Relaxed structures: CsFe2SiAs

Biaxial strain was applied to CsFe2SiAs in the (001) plane. Positive strain is tensile. The atoms and the rest of the lattice relaxed, so that the only stress is the imposed one.

CsFe2SiAs (I4mm), +0.5% biaxial strain in the (001) plane, spin-polarized, relaxed in PBEsol (VASP):
{"group": "I4mm", "cell": {"a": 3.687, "c": 15.364}, "sites": [["As", "2a", 0, 0, 0.3418], ["Cs", "2a", 0, 0, 0.9995], ["Fe", "4b", 0, 0.5, 0.2484], ["Si", "2a", 0, 0, 0.662]]}

CsFe2SiAs (I4mm), +1% biaxial strain in the (001) plane, spin-polarized, relaxed in PBEsol (VASP):
{"group": "I4mm", "cell": {"a": 3.705, "c": 15.276}, "sites": [["As", "2a", 0, 0, 0.3414], ["Cs", "2a", 0, 0, 0.9994], ["Fe", "4b", 0, 0.5, 0.2483], ["Si", "2a", 0, 0, 0.6625]]}

CsFe2SiAs (I4mm), +1.5% biaxial strain in the (001) plane, spin-polarized, relaxed in PBEsol (VASP):
{"group": "I4mm", "cell": {"a": 3.723, "c": 15.19}, "sites": [["As", "2a", 0, 0, 0.341], ["Cs", "2a", 0, 0, 0.9994], ["Fe", "4b", 0, 0.5, 0.2483], ["Si", "2a", 0, 0, 0.6631]]}

CsFe2SiAs (I4mm), +1.5% biaxial strain in the (001) plane, other dimensions held, spin-polarized, relaxed in PBEsol (VASP):
{"group": "I4mm", "cell": {"a": 3.723, "c": 15.449}, "sites": [["As", "2a", 0, 0, 0.34], ["Cs", "2a", 0, 0, 0.9994], ["Fe", "4b", 0, 0.5, 0.2483], ["Si", "2a", 0, 0, 0.664]]}
